Relaxed structures from a DFT study of Zn on Mo's site in MoSe2 (P63/mmc)

They can include metastable forms and reference structures, such as a clean host or a free molecule. Learned potentials proposed many of the starting structures, and made any amorphous part.

A periodic cell (Mo37Se76Zn, charge -2, atomic moments summing to 1.8 μB), relaxed in r2SCAN+rVV10:
114
Lattice="-11.5687 -8.5875 0 -13.2214 5.725 0 -6.6107 0 -13.0926" pbc="T T T"
Se -16.461 -7.683 -11.479
Se -24.772 -4.786 -11.48
Se -21.464 -4.792 -11.463
Se -18.18 -4.66 -11.48
Se -26.398 -1.942 -11.501
Se -23.125 -1.917 -11.48
Se -19.842 -1.853 -11.491
Se -13.248 -1.93 -11.479
Se -9.961 -1.942 -11.49
Se -16.531 -1.841 -11.505
Se -24.82 0.934 -11.481
Se -11.608 0.927 -11.489
Se -8.321 0.907 -11.463
Se -21.506 0.967 -11.48
Se -18.189 0.984 -11.477
Se -14.875 0.956 -11.486
Se -19.845 3.827 -11.47
Se -16.501 3.794 -11.495
Se -14.929 -4.8 -11.445
Mo -14.786 -6.758 -9.82
Zn -18.15 -6.645 -9.813
Mo -26.424 -3.835 -9.82
Mo -23.128 -3.826 -9.82
Mo -13.245 -3.835 -9.82
Mo -19.861 -3.721 -9.82
Mo -16.546 -3.682 -9.82
Mo -24.781 -0.974 -9.82
Mo -11.601 -0.977 -9.82
Mo -8.329 -1.027 -9.819
Mo -21.492 -0.931 -9.82
Mo -18.18 -0.919 -9.82
Mo -14.883 -0.94 -9.82
Mo -23.18 1.892 -9.82
Mo -19.852 1.919 -9.82
Mo -16.51 1.91 -9.82
Mo -13.234 1.894 -9.82
Mo -9.988 1.863 -9.819
Mo -18.136 4.685 -9.82
Se -16.46 -7.684 -8.159
Se -21.464 -4.791 -8.177
Se -14.929 -4.801 -8.195
Se -11.598 -4.792 -8.159
Se -18.179 -4.658 -8.158
Se -23.125 -1.917 -8.16
Se -13.248 -1.93 -8.161
Se -11.609 0.927 -8.151
Se -8.324 0.907 -8.171
Se -21.506 0.967 -8.16
Se -18.189 0.984 -8.162
Se -14.875 0.956 -8.153
Se -19.844 3.826 -8.169
Se -13.203 3.802 -8.16
Se -26.397 -1.942 -8.139
Se -19.842 -1.853 -8.15
Se -9.962 -1.942 -8.149
Se -16.531 -1.841 -8.135
Se -16.5 3.794 -8.145
Se -18.177 -6.679 -4.941
Se -14.872 -6.68 -4.936
Se -11.568 -6.679 -4.927
Se -23.137 -3.815 -4.932
Se -19.833 -3.816 -4.937
Se -16.525 -3.817 -4.937
Se -13.221 -3.819 -4.932
Se -9.916 -3.817 -4.931
Se -21.486 -0.955 -4.932
Se -18.179 -0.954 -4.933
Se -14.872 -0.954 -4.932
Se -11.568 -0.955 -4.934
Se -8.263 -0.953 -4.94
Se -4.957 -0.953 -4.937
Se -19.832 1.909 -4.934
Se -16.526 1.91 -4.932
Se -13.221 1.911 -4.933
Se -9.915 1.91 -4.939
Se -14.874 4.773 -4.931
Mo -13.222 -7.632 -3.269
Mo -21.485 -4.769 -3.272
Mo -18.178 -4.769 -3.278
Mo -14.873 -4.771 -3.272
Mo -11.568 -4.769 -3.268
Mo -8.263 -4.772 -3.273
Mo -23.135 -1.909 -3.268
Mo -19.832 -1.908 -3.273
Mo -16.525 -1.909 -3.274
Mo -13.22 -1.909 -3.272
Mo -9.914 -1.907 -3.274
Mo -6.61 -1.907 -3.274
Mo -18.179 0.955 -3.273
Mo -14.873 0.956 -3.272
Mo -11.567 0.956 -3.275
Mo -8.262 0.955 -3.279
Mo -4.955 0.955 -3.277
Mo -16.526 3.818 -3.272
Mo -13.22 3.818 -3.272
Se -14.874 -6.679 -1.609
Se -11.568 -6.678 -1.605
Se -23.137 -3.816 -1.607
Se -19.831 -3.817 -1.614
Se -16.526 -3.818 -1.614
Se -13.221 -3.817 -1.608
Se -9.914 -3.815 -1.609
Se -6.612 -3.816 -1.613
Se -21.484 -0.954 -1.607
Se -18.178 -0.954 -1.614
Se -14.874 -0.954 -1.613
Se -11.567 -0.953 -1.614
Se -8.261 -0.952 -1.616
Se -4.958 -0.952 -1.613
Se -16.526 1.909 -1.613
Se -13.219 1.91 -1.612
Se -9.914 1.908 -1.616
Se -6.61 1.91 -1.618
Se -14.874 4.773 -1.607

A periodic cell (Mo37Se76Zn), relaxed in r2SCAN+rVV10:
114
Lattice="-11.5687 -8.5875 0 -13.2214 5.725 0 -6.6107 0 -13.0926" pbc="T T T"
Se -16.399 -7.715 -11.524
Se -24.772 -4.787 -11.482
Se -21.474 -4.784 -11.466
Se -14.933 -4.803 -11.453
Se -18.183 -4.609 -11.52
Se -26.376 -1.942 -11.5
Se -23.126 -1.919 -11.474
Se -19.847 -1.86 -11.483
Se -13.233 -1.927 -11.481
Se -9.935 -1.924 -11.467
Se -16.52 -1.83 -11.501
Se -24.812 0.945 -11.483
Se -11.577 0.942 -11.468
Se -21.505 0.962 -11.481
Se -18.196 0.979 -11.478
Se -14.867 0.957 -11.48
Se -19.846 3.821 -11.47
Se -16.499 3.784 -11.486
Se -8.255 0.951 -11.425
Zn -18.022 -6.58 -9.861
Mo -14.799 -6.783 -9.834
Mo -26.416 -3.833 -9.819
Mo -23.134 -3.833 -9.811
Mo -13.243 -3.832 -9.822
Mo -19.886 -3.744 -9.819
Mo -16.576 -3.691 -9.83
Mo -24.778 -0.962 -9.818
Mo -11.59 -0.971 -9.81
Mo -8.298 -0.983 -9.791
Mo -21.491 -0.934 -9.814
Mo -18.178 -0.921 -9.818
Mo -14.867 -0.945 -9.817
Mo -23.162 1.889 -9.814
Mo -19.858 1.916 -9.812
Mo -16.522 1.901 -9.816
Mo -13.227 1.906 -9.813
Mo -9.947 1.886 -9.789
Mo -18.156 4.685 -9.823
Se -16.438 -7.692 -8.16
Se -14.941 -4.81 -8.207
Se -11.599 -4.782 -8.153
Se -18.181 -4.646 -8.153
Se -23.131 -1.915 -8.154
Se -19.842 -1.864 -8.15
Se -13.241 -1.935 -8.152
Se -18.193 0.975 -8.153
Se -14.873 0.954 -8.151
Se -16.503 3.792 -8.153
Se -21.473 -4.769 -8.147
Se -26.394 -1.936 -8.146
Se -9.949 -1.941 -8.146
Se -16.523 -1.845 -8.141
Se -11.601 0.937 -8.143
Se -8.31 0.92 -8.138
Se -21.506 0.96 -8.145
Se -19.831 3.818 -8.149
Se -13.21 3.804 -8.146
Se -18.176 -6.679 -4.935
Se -14.871 -6.68 -4.933
Se -11.567 -6.678 -4.926
Se -23.137 -3.815 -4.929
Se -19.832 -3.815 -4.933
Se -16.525 -3.816 -4.935
Se -13.222 -3.819 -4.931
Se -9.916 -3.817 -4.929
Se -21.485 -0.954 -4.929
Se -18.179 -0.953 -4.931
Se -14.873 -0.953 -4.931
Se -11.567 -0.953 -4.932
Se -8.261 -0.954 -4.933
Se -4.956 -0.955 -4.93
Se -19.832 1.91 -4.929
Se -16.527 1.91 -4.929
Se -13.221 1.91 -4.93
Se -9.915 1.909 -4.934
Se -14.874 4.773 -4.929
Mo -13.221 -7.632 -3.268
Mo -21.484 -4.771 -3.272
Mo -18.178 -4.77 -3.275
Mo -14.874 -4.772 -3.273
Mo -11.568 -4.769 -3.268
Mo -8.263 -4.77 -3.27
Mo -23.136 -1.908 -3.267
Mo -19.832 -1.908 -3.271
Mo -16.526 -1.908 -3.272
Mo -13.221 -1.908 -3.273
Mo -9.914 -1.907 -3.272
Mo -6.609 -1.907 -3.269
Mo -18.179 0.955 -3.27
Mo -14.874 0.955 -3.271
Mo -11.567 0.955 -3.272
Mo -8.262 0.955 -3.275
Mo -4.955 0.954 -3.273
Mo -16.525 3.818 -3.269
Mo -13.222 3.818 -3.271
Se -14.873 -6.679 -1.609
Se -11.567 -6.677 -1.606
Se -23.137 -3.819 -1.611
Se -19.831 -3.817 -1.613
Se -16.526 -3.817 -1.614
Se -13.223 -3.815 -1.612
Se -9.915 -3.813 -1.61
Se -6.612 -3.817 -1.61
Se -21.482 -0.954 -1.609
Se -18.178 -0.954 -1.613
Se -14.873 -0.954 -1.613
Se -11.568 -0.954 -1.614
Se -8.262 -0.951 -1.614
Se -4.956 -0.952 -1.61
Se -16.526 1.909 -1.611
Se -13.22 1.909 -1.612
Se -9.914 1.908 -1.614
Se -6.609 1.909 -1.615
Se -14.873 4.773 -1.608

A periodic cell (Mo37Se76Zn, charge -1, atomic moments summing to 2.6 μB), relaxed in r2SCAN+rVV10:
114
Lattice="-11.5687 -8.5875 0 -13.2214 5.725 0 -6.6107 0 -13.0926" pbc="T T T"
Se -16.44 -7.681 -11.494
Se -24.761 -4.775 -11.481
Se -21.453 -4.781 -11.456
Se -14.9 -4.784 -11.46
Se -18.183 -4.673 -11.48
Se -26.388 -1.928 -11.495
Se -23.115 -1.907 -11.479
Se -16.523 -1.858 -11.495
Se -13.235 -1.922 -11.48
Se -9.956 -1.935 -11.493
Se -19.834 -1.847 -11.492
Se -24.801 0.943 -11.479
Se -11.604 0.936 -11.494
Se -8.325 0.915 -11.475
Se -21.491 0.977 -11.48
Se -18.181 0.982 -11.481
Se -14.867 0.956 -11.488
Se -19.833 3.85 -11.462
Se -16.479 3.792 -11.499
Mo -14.787 -6.724 -9.825
Zn -18.138 -6.642 -9.817
Mo -26.414 -3.83 -9.821
Mo -23.119 -3.814 -9.817
Mo -13.23 -3.827 -9.819
Mo -19.837 -3.71 -9.816
Mo -16.521 -3.716 -9.817
Mo -24.767 -0.964 -9.818
Mo -11.59 -0.965 -9.819
Mo -8.341 -1.004 -9.821
Mo -21.481 -0.923 -9.817
Mo -18.177 -0.919 -9.819
Mo -14.874 -0.939 -9.821
Mo -23.16 1.901 -9.818
Mo -19.836 1.926 -9.82
Mo -16.508 1.908 -9.822
Mo -13.225 1.902 -9.821
Mo -9.994 1.871 -9.815
Mo -18.095 4.717 -9.824
Se -16.453 -7.679 -8.164
Se -21.455 -4.78 -8.175
Se -14.9 -4.788 -8.181
Se -11.581 -4.782 -8.157
Se -23.115 -1.907 -8.156
Se -13.237 -1.921 -8.16
Se -8.331 0.918 -8.156
Se -21.489 0.978 -8.156
Se -18.179 0.984 -8.16
Se -14.868 0.957 -8.156
Se -13.195 3.811 -8.159
Se -19.83 3.852 -8.181
Se -18.18 -4.663 -8.145
Se -26.393 -1.929 -8.147
Se -16.521 -1.855 -8.144
Se -9.955 -1.933 -8.145
Se -19.833 -1.844 -8.142
Se -11.609 0.935 -8.144
Se -16.481 3.792 -8.145
Se -18.178 -6.679 -4.939
Se -14.873 -6.679 -4.935
Se -11.568 -6.679 -4.928
Se -23.137 -3.815 -4.931
Se -19.833 -3.816 -4.935
Se -16.525 -3.817 -4.936
Se -13.221 -3.818 -4.931
Se -9.916 -3.817 -4.931
Se -21.486 -0.954 -4.931
Se -18.179 -0.954 -4.932
Se -14.872 -0.954 -4.931
Se -11.568 -0.954 -4.932
Se -8.262 -0.953 -4.937
Se -4.957 -0.954 -4.936
Se -19.831 1.91 -4.933
Se -16.526 1.909 -4.932
Se -13.221 1.91 -4.932
Se -9.915 1.91 -4.937
Se -14.874 4.773 -4.931
Mo -13.221 -7.632 -3.269
Mo -21.485 -4.769 -3.272
Mo -18.177 -4.769 -3.277
Mo -14.873 -4.771 -3.273
Mo -11.568 -4.769 -3.269
Mo -8.262 -4.771 -3.274
Mo -23.135 -1.908 -3.269
Mo -19.832 -1.907 -3.273
Mo -16.525 -1.909 -3.273
Mo -13.22 -1.909 -3.272
Mo -9.914 -1.907 -3.273
Mo -6.61 -1.907 -3.273
Mo -18.178 0.955 -3.273
Mo -14.873 0.955 -3.272
Mo -11.567 0.956 -3.274
Mo -8.262 0.954 -3.278
Mo -4.955 0.955 -3.276
Mo -16.526 3.818 -3.273
Mo -13.22 3.818 -3.273
Se -14.874 -6.679 -1.611
Se -11.568 -6.678 -1.607
Se -23.137 -3.816 -1.609
Se -19.83 -3.816 -1.615
Se -16.526 -3.818 -1.614
Se -13.221 -3.817 -1.609
Se -9.914 -3.816 -1.611
Se -6.611 -3.817 -1.614
Se -21.483 -0.953 -1.61
Se -18.178 -0.954 -1.614
Se -14.874 -0.954 -1.614
Se -11.567 -0.953 -1.614
Se -8.262 -0.952 -1.615
Se -4.958 -0.952 -1.615
Se -16.526 1.909 -1.614
Se -13.22 1.91 -1.613
Se -9.914 1.908 -1.616
Se -6.61 1.91 -1.618
Se -14.874 4.772 -1.609

A periodic cell (Mo37Se76Zn, charge +1, atomic moments summing to 0.9 μB), relaxed in r2SCAN+rVV10:
114
Lattice="-11.5687 -8.5875 0 -13.2214 5.725 0 -6.6107 0 -13.0926" pbc="T T T"
Se -16.435 -7.699 -11.52
Se -24.767 -4.777 -11.479
Se -14.911 -4.786 -11.473
Se -18.186 -4.602 -11.523
Se -26.395 -1.933 -11.491
Se -23.131 -1.921 -11.473
Se -13.225 -1.923 -11.48
Se -9.94 -1.931 -11.474
Se -19.851 -1.846 -11.484
Se -16.515 -1.838 -11.495
Se -24.805 0.942 -11.483
Se -11.58 0.94 -11.469
Se -21.502 0.962 -11.476
Se -18.188 0.974 -11.479
Se -14.863 0.959 -11.479
Se -19.843 3.815 -11.466
Se -16.499 3.786 -11.491
Se -21.45 -4.793 -11.442
Se -8.286 0.924 -11.446
Zn -18.098 -6.584 -9.864
Mo -14.827 -6.744 -9.841
Mo -26.426 -3.831 -9.818
Mo -23.126 -3.828 -9.805
Mo -13.238 -3.833 -9.821
Mo -19.84 -3.715 -9.812
Mo -16.54 -3.711 -9.831
Mo -24.783 -0.959 -9.814
Mo -11.585 -0.968 -9.807
Mo -8.306 -1.011 -9.794
Mo -21.5 -0.937 -9.809
Mo -18.179 -0.925 -9.816
Mo -14.862 -0.946 -9.816
Mo -23.162 1.891 -9.81
Mo -19.845 1.909 -9.81
Mo -16.52 1.901 -9.816
Mo -13.223 1.913 -9.811
Mo -9.957 1.853 -9.775
Mo -18.143 4.701 -9.821
Se -16.49 -7.68 -8.166
Se -21.453 -4.775 -8.152
Se -14.921 -4.797 -8.191
Se -26.423 -1.927 -8.153
Se -14.87 0.956 -8.151
Se -19.829 3.814 -8.151
Se -11.594 -4.783 -8.147
Se -18.18 -4.641 -8.147
Se -23.138 -1.915 -8.146
Se -16.517 -1.854 -8.146
Se -13.235 -1.933 -8.15
Se -9.951 -1.945 -8.134
Se -19.844 -1.847 -8.14
Se -11.615 0.933 -8.132
Se -8.339 0.903 -8.116
Se -21.502 0.962 -8.144
Se -18.183 0.971 -8.149
Se -16.502 3.792 -8.147
Se -13.209 3.813 -8.145
Se -18.174 -6.678 -4.931
Se -14.869 -6.68 -4.929
Se -11.565 -6.678 -4.924
Se -23.132 -3.815 -4.926
Se -19.827 -3.814 -4.929
Se -16.522 -3.815 -4.93
Se -13.219 -3.818 -4.928
Se -9.913 -3.816 -4.926
Se -21.482 -0.954 -4.926
Se -18.175 -0.953 -4.926
Se -14.87 -0.953 -4.927
Se -11.564 -0.953 -4.928
Se -8.258 -0.954 -4.928
Se -4.954 -0.954 -4.927
Se -19.829 1.91 -4.925
Se -16.524 1.91 -4.926
Se -13.218 1.91 -4.927
Se -9.912 1.908 -4.93
Se -14.871 4.774 -4.926
Mo -13.218 -7.632 -3.266
Mo -21.481 -4.77 -3.27
Mo -18.175 -4.77 -3.271
Mo -14.871 -4.772 -3.27
Mo -11.566 -4.769 -3.266
Mo -8.26 -4.771 -3.267
Mo -23.133 -1.908 -3.266
Mo -19.828 -1.908 -3.268
Mo -16.522 -1.908 -3.268
Mo -13.218 -1.908 -3.27
Mo -9.912 -1.907 -3.269
Mo -6.607 -1.907 -3.266
Mo -18.176 0.955 -3.267
Mo -14.871 0.955 -3.269
Mo -11.565 0.956 -3.269
Mo -8.259 0.955 -3.271
Mo -4.953 0.955 -3.27
Mo -16.523 3.818 -3.267
Mo -13.218 3.818 -3.27
Se -14.871 -6.679 -1.608
Se -11.565 -6.677 -1.605
Se -23.134 -3.818 -1.61
Se -19.828 -3.816 -1.611
Se -16.521 -3.818 -1.611
Se -13.22 -3.815 -1.61
Se -9.912 -3.814 -1.609
Se -6.608 -3.817 -1.608
Se -21.479 -0.954 -1.608
Se -18.175 -0.954 -1.61
Se -14.87 -0.954 -1.611
Se -11.565 -0.953 -1.612
Se -8.259 -0.952 -1.611
Se -4.953 -0.951 -1.609
Se -16.522 1.91 -1.609
Se -13.218 1.911 -1.611
Se -9.911 1.909 -1.612
Se -6.606 1.91 -1.613
Se -14.87 4.772 -1.607

A periodic cell (Mo37Se76Zn, charge -4), relaxed in r2SCAN+rVV10:
114
Lattice="-11.5687 -8.5875 0 -13.2214 5.725 0 -6.6107 0 -13.0926" pbc="T T T"
Se -24.762 -4.785 -11.471
Se -21.456 -4.784 -11.455
Se -18.183 -4.678 -11.469
Se -26.397 -1.936 -11.492
Se -23.111 -1.911 -11.473
Se -16.53 -1.859 -11.499
Se -13.248 -1.927 -11.471
Se -9.965 -1.935 -11.492
Se -19.834 -1.848 -11.496
Se -24.812 0.934 -11.473
Se -11.609 0.927 -11.495
Se -8.325 0.915 -11.457
Se -21.497 0.983 -11.474
Se -18.181 0.986 -11.468
Se -14.872 0.953 -11.483
Se -19.832 3.849 -11.452
Se -16.482 3.796 -11.494
Se -16.469 -7.671 -11.445
Se -14.905 -4.795 -11.448
Mo -14.766 -6.718 -9.809
Zn -18.17 -6.646 -9.816
Mo -26.415 -3.833 -9.814
Mo -23.115 -3.823 -9.817
Mo -13.238 -3.833 -9.813
Mo -19.863 -3.702 -9.819
Mo -16.501 -3.702 -9.816
Mo -24.77 -0.981 -9.815
Mo -11.599 -0.971 -9.815
Mo -8.344 -1.036 -9.816
Mo -21.472 -0.916 -9.815
Mo -18.177 -0.923 -9.816
Mo -14.893 -0.937 -9.815
Mo -23.178 1.904 -9.814
Mo -19.839 1.932 -9.815
Mo -16.497 1.913 -9.815
Mo -13.23 1.883 -9.815
Mo -10.02 1.879 -9.818
Mo -18.098 4.69 -9.811
Se -16.455 -7.679 -8.164
Se -21.455 -4.784 -8.181
Se -14.906 -4.791 -8.178
Se -11.589 -4.792 -8.155
Se -18.181 -4.686 -8.173
Se -23.11 -1.912 -8.159
Se -13.248 -1.925 -8.158
Se -8.319 0.919 -8.178
Se -21.497 0.981 -8.156
Se -18.181 0.985 -8.162
Se -19.834 3.848 -8.177
Se -13.191 3.803 -8.16
Se -26.392 -1.937 -8.134
Se -19.833 -1.852 -8.138
Se -16.531 -1.86 -8.132
Se -9.964 -1.934 -8.138
Se -11.606 0.929 -8.137
Se -14.872 0.952 -8.147
Se -16.48 3.793 -8.132
Se -18.177 -6.679 -4.944
Se -14.873 -6.68 -4.939
Se -11.568 -6.678 -4.924
Se -23.138 -3.814 -4.931
Se -19.834 -3.816 -4.939
Se -16.526 -3.818 -4.942
Se -13.219 -3.818 -4.932
Se -9.917 -3.819 -4.928
Se -21.487 -0.955 -4.929
Se -18.181 -0.954 -4.933
Se -14.871 -0.955 -4.931
Se -11.569 -0.957 -4.934
Se -8.264 -0.953 -4.943
Se -4.956 -0.951 -4.941
Se -19.834 1.908 -4.933
Se -16.526 1.91 -4.932
Se -13.22 1.913 -4.932
Se -9.913 1.91 -4.943
Se -14.872 4.774 -4.931
Mo -13.224 -7.632 -3.266
Mo -21.486 -4.769 -3.269
Mo -18.177 -4.767 -3.279
Mo -14.874 -4.771 -3.272
Mo -11.568 -4.768 -3.263
Mo -8.263 -4.773 -3.269
Mo -23.135 -1.909 -3.263
Mo -19.834 -1.908 -3.27
Mo -16.526 -1.911 -3.274
Mo -13.22 -1.911 -3.268
Mo -9.914 -1.908 -3.271
Mo -6.61 -1.905 -3.273
Mo -18.179 0.956 -3.27
Mo -14.872 0.957 -3.27
Mo -11.566 0.956 -3.275
Mo -8.262 0.952 -3.28
Mo -4.954 0.955 -3.276
Mo -16.526 3.82 -3.271
Mo -13.22 3.82 -3.268
Se -14.875 -6.679 -1.604
Se -11.569 -6.679 -1.599
Se -23.136 -3.814 -1.598
Se -19.83 -3.818 -1.611
Se -16.527 -3.818 -1.61
Se -13.221 -3.818 -1.6
Se -9.916 -3.815 -1.601
Se -6.611 -3.814 -1.608
Se -21.484 -0.956 -1.598
Se -18.178 -0.954 -1.611
Se -14.875 -0.954 -1.611
Se -11.567 -0.952 -1.609
Se -8.261 -0.952 -1.613
Se -4.958 -0.952 -1.61
Se -16.525 1.91 -1.61
Se -13.218 1.909 -1.607
Se -9.913 1.907 -1.614
Se -6.61 1.91 -1.618
Se -14.875 4.775 -1.601

A periodic cell (Mo37Se76Zn, charge -3, atomic moments summing to 0.9 μB), relaxed in r2SCAN+rVV10:
114
Lattice="-11.5687 -8.5875 0 -13.2214 5.725 0 -6.6107 0 -13.0926" pbc="T T T"
Se -16.476 -7.664 -11.471
Se -24.759 -4.773 -11.477
Se -14.889 -4.783 -11.464
Se -18.17 -4.655 -11.479
Se -26.408 -1.923 -11.489
Se -23.112 -1.916 -11.48
Se -16.519 -1.854 -11.498
Se -13.243 -1.922 -11.476
Se -9.961 -1.939 -11.494
Se -19.829 -1.833 -11.501
Se -24.806 0.935 -11.479
Se -11.618 0.925 -11.499
Se -8.327 0.904 -11.455
Se -21.496 0.977 -11.477
Se -18.176 0.989 -11.476
Se -14.871 0.965 -11.488
Se -19.833 3.837 -11.465
Se -16.491 3.807 -11.492
Se -21.429 -4.798 -11.446
Mo -14.788 -6.692 -9.817
Zn -18.125 -6.622 -9.817
Mo -26.418 -3.824 -9.819
Mo -23.109 -3.821 -9.82
Mo -13.232 -3.83 -9.819
Mo -19.817 -3.682 -9.822
Mo -16.481 -3.708 -9.82
Mo -24.768 -0.978 -9.819
Mo -11.598 -0.971 -9.819
Mo -8.33 -1.041 -9.819
Mo -21.48 -0.926 -9.82
Mo -18.172 -0.916 -9.82
Mo -14.884 -0.926 -9.82
Mo -10.008 1.833 -9.819
Mo -23.174 1.9 -9.819
Mo -19.836 1.927 -9.819
Mo -16.499 1.92 -9.819
Mo -13.23 1.903 -9.82
Mo -18.125 4.7 -9.819
Se -16.471 -7.667 -8.162
Se -21.428 -4.796 -8.195
Se -14.89 -4.781 -8.174
Se -11.584 -4.791 -8.159
Se -18.169 -4.659 -8.167
Se -23.112 -1.916 -8.159
Se -13.244 -1.921 -8.162
Se -8.328 0.905 -8.18
Se -21.495 0.976 -8.162
Se -18.175 0.989 -8.163
Se -14.871 0.964 -8.152
Se -19.833 3.836 -8.173
Se -13.19 3.814 -8.162
Se -26.406 -1.924 -8.148
Se -16.519 -1.854 -8.142
Se -9.962 -1.94 -8.144
Se -19.828 -1.835 -8.14
Se -11.617 0.925 -8.14
Se -16.49 3.807 -8.146
Se -18.178 -6.678 -4.943
Se -14.873 -6.68 -4.939
Se -11.568 -6.678 -4.927
Se -23.136 -3.815 -4.932
Se -19.833 -3.816 -4.938
Se -16.525 -3.818 -4.939
Se -13.219 -3.818 -4.933
Se -9.916 -3.818 -4.931
Se -21.486 -0.955 -4.931
Se -18.18 -0.954 -4.934
Se -14.872 -0.954 -4.933
Se -11.568 -0.956 -4.935
Se -8.263 -0.953 -4.942
Se -4.957 -0.952 -4.941
Se -19.833 1.908 -4.935
Se -16.526 1.91 -4.934
Se -13.221 1.912 -4.933
Se -9.914 1.91 -4.942
Se -14.873 4.773 -4.932
Mo -13.223 -7.632 -3.269
Mo -21.485 -4.769 -3.271
Mo -18.177 -4.768 -3.279
Mo -14.873 -4.772 -3.273
Mo -11.568 -4.769 -3.267
Mo -8.263 -4.772 -3.272
Mo -23.135 -1.909 -3.267
Mo -19.833 -1.908 -3.272
Mo -16.526 -1.91 -3.275
Mo -13.22 -1.91 -3.271
Mo -9.914 -1.907 -3.274
Mo -6.61 -1.906 -3.275
Mo -18.179 0.956 -3.273
Mo -14.873 0.956 -3.272
Mo -11.567 0.955 -3.275
Mo -8.263 0.953 -3.28
Mo -4.955 0.955 -3.278
Mo -16.526 3.819 -3.273
Mo -13.22 3.819 -3.272
Se -14.875 -6.68 -1.607
Se -11.569 -6.679 -1.603
Se -23.137 -3.815 -1.604
Se -19.83 -3.817 -1.613
Se -16.525 -3.819 -1.612
Se -13.221 -3.818 -1.606
Se -9.915 -3.815 -1.607
Se -6.61 -3.815 -1.612
Se -21.485 -0.955 -1.604
Se -18.178 -0.954 -1.613
Se -14.875 -0.954 -1.613
Se -11.567 -0.953 -1.612
Se -8.261 -0.952 -1.615
Se -4.958 -0.952 -1.613
Se -16.526 1.91 -1.613
Se -13.219 1.91 -1.61
Se -9.914 1.908 -1.616
Se -6.61 1.91 -1.619
Se -14.874 4.774 -1.606

A periodic cell (Mo37Se76Zn), relaxed in r2SCAN+rVV10:
114
Lattice="-11.5687 -8.5875 0 -13.2214 5.725 0 -6.6107 0 -13.0926" pbc="T T T"
Se -8.483 0.817 -11.653
Se -16.361 -7.729 -11.491
Se -21.468 -4.749 -11.457
Se -18.17 -4.575 -11.472
Se -9.97 -1.967 -11.467
Se -11.633 0.931 -11.462
Se -19.816 3.801 -11.474
Se -24.774 -4.778 -11.441
Se -26.391 -1.931 -11.43
Se -23.129 -1.91 -11.432
Se -13.248 -1.944 -11.428
Se -19.833 -1.844 -11.434
Se -16.516 -1.846 -11.429
Se -24.827 0.941 -11.425
Se -21.508 0.958 -11.442
Se -18.184 0.977 -11.432
Se -14.87 0.958 -11.432
Se -16.481 3.784 -11.443
Se -14.955 -4.814 -11.339
Zn -18.255 -6.73 -10.339
Mo -8.295 -1.005 -9.855
Mo -26.409 -3.834 -9.765
Mo -23.124 -3.828 -9.78
Mo -19.872 -3.732 -9.773
Mo -24.769 -0.958 -9.761
Mo -11.587 -0.973 -9.789
Mo -21.49 -0.931 -9.772
Mo -18.172 -0.912 -9.762
Mo -14.861 -0.935 -9.76
Mo -23.162 1.894 -9.775
Mo -19.855 1.925 -9.785
Mo -16.513 1.909 -9.766
Mo -13.221 1.911 -9.775
Mo -9.954 1.888 -9.85
Mo -18.149 4.678 -9.792
Mo -14.789 -6.791 -9.714
Mo -13.245 -3.834 -9.745
Mo -16.572 -3.675 -9.708
Se -8.108 1.032 -8.379
Se -16.43 -7.676 -8.135
Se -21.452 -4.796 -8.14
Se -14.93 -4.803 -8.103
Se -11.58 -4.776 -8.097
Se -18.167 -4.622 -8.108
Se -26.355 -1.948 -8.075
Se -23.115 -1.922 -8.11
Se -19.842 -1.855 -8.105
Se -13.221 -1.917 -8.102
Se -9.911 -1.906 -8.139
Se -16.51 -1.801 -8.068
Se -11.551 0.949 -8.143
Se -21.499 0.97 -8.112
Se -18.199 0.996 -8.11
Se -14.857 0.969 -8.102
Se -19.844 3.843 -8.142
Se -16.507 3.801 -8.102
Se -13.19 3.802 -8.106
Se -18.176 -6.676 -4.926
Se -14.87 -6.681 -4.925
Se -11.564 -6.677 -4.911
Se -23.13 -3.813 -4.92
Se -19.829 -3.813 -4.923
Se -16.526 -3.812 -4.926
Se -13.215 -3.816 -4.919
Se -9.913 -3.814 -4.918
Se -21.484 -0.953 -4.917
Se -18.177 -0.952 -4.918
Se -14.869 -0.953 -4.919
Se -11.562 -0.952 -4.922
Se -4.956 -0.952 -4.923
Se -8.259 -0.947 -4.924
Se -19.829 1.912 -4.919
Se -16.524 1.909 -4.92
Se -13.216 1.908 -4.923
Se -9.907 1.907 -4.926
Se -14.872 4.774 -4.92
Mo -13.219 -7.632 -3.257
Mo -21.48 -4.77 -3.264
Mo -18.175 -4.767 -3.266
Mo -14.872 -4.767 -3.269
Mo -11.564 -4.768 -3.255
Mo -8.259 -4.768 -3.262
Mo -23.132 -1.907 -3.255
Mo -19.829 -1.906 -3.261
Mo -16.523 -1.906 -3.262
Mo -13.216 -1.906 -3.263
Mo -9.91 -1.905 -3.262
Mo -6.608 -1.905 -3.262
Mo -18.177 0.957 -3.261
Mo -14.87 0.956 -3.262
Mo -11.563 0.956 -3.264
Mo -8.257 0.958 -3.262
Mo -4.955 0.956 -3.266
Mo -16.525 3.818 -3.263
Mo -13.216 3.816 -3.268
Se -14.876 -6.672 -1.608
Se -11.566 -6.678 -1.593
Se -23.134 -3.821 -1.603
Se -19.829 -3.816 -1.603
Se -16.523 -3.815 -1.605
Se -13.222 -3.813 -1.602
Se -9.909 -3.812 -1.599
Se -6.609 -3.814 -1.6
Se -18.175 -0.952 -1.601
Se -14.87 -0.952 -1.603
Se -11.563 -0.951 -1.602
Se -8.258 -0.95 -1.602
Se -4.955 -0.951 -1.603
Se -21.478 -0.95 -1.598
Se -16.523 1.91 -1.603
Se -13.216 1.91 -1.604
Se -9.912 1.91 -1.604
Se -6.606 1.913 -1.604
Se -14.868 4.765 -1.607
